Hf2ZrSn2Te10 (P-3m1)

Hf2ZrSn2Te10 was modelled from Hf2ZrSn2Se10 (P-3m1; itself made from HfSe2 by substitution) by replacing Se by Te.

Structure relaxed by r2SCAN+D3(BJ) in the program VASP. Also run on that structure: the hybrid HSE06+D3(BJ) (VASP). Relaxed separately: rev-vdW-DF2 (VASP).

Computing times, on virtual CPUs of a shared Intel Xeon server
Method | k-points | One run
r2SCAN+D3(BJ) (VASP) | 9×9×1 | 6.1 min on 2 CPUs
rev-vdW-DF2 (VASP) | 9×9×1 | 3.3 min on 8 CPUs
r2SCAN (VASP) | 9×9×1 | 68 min on 1 CPU
HSE06+D3(BJ) (VASP) | 8×8×1 | 25 min on 16 CPUs
HSEsol (VASP) | 5×5×1 | 13 min on 16 CPUs
One run is the wall time to compute the 15-atom cell from scratch, at fixed geometry with those k-points, plus any analysis of its bands, orbitals and charges, which differs between methods. HSE06+D3(BJ) (VASP) takes its exact exchange from every second k-point along each axis.

HSE06+D3(BJ) tends to make a metal's bands too wide and its moments too large, so a GGA is often nearer to measurement. The density of states is a broadened average over interpolated bands, and can be 20% or more from the value at the Fermi level itself.

data_Hf2ZrSn2Te10
_symmetry_space_group_name_H-M 'P-3m1'
_symmetry_Int_Tables_number 164
_cell_length_a 4.03
_cell_length_b 4.03
_cell_length_c 33.783
_cell_angle_alpha 90
_cell_angle_beta 90
_cell_angle_gamma 120
loop_
_atom_site_label
_atom_site_fract_x
_atom_site_fract_y
_atom_site_fract_z
Te1 0.6667 0.3333 0.0477
Te2 0.6667 0.3333 0.2509
Te3 0.3333 0.6667 0.153
Te4 0.6667 0.3333 0.4482
Te5 0.3333 0.6667 0.3525
Zr1 0 0 0.5
Sn1 0 0 0.1004
Hf1 0 0 0.3017

Property | Method and value
Formation energy (eV/atom) | r2SCAN+D3(BJ) gives −0.658, rev-vdW-DF2 gives −0.534
Volume per atom (Å³) | r2SCAN+D3(BJ) gives 31.67, rev-vdW-DF2 gives 30.75
Density of states within 0.4 eV of E_F (states/eV per atom) | r2SCAN+D3(BJ) gives 0.27, HSE06+D3(BJ) gives 0.17, rev-vdW-DF2 gives 0.42

It has no band gap in r2SCAN+D3(BJ), and the states at the Fermi level are mainly Te p. It has none in HSE06+D3(BJ) either.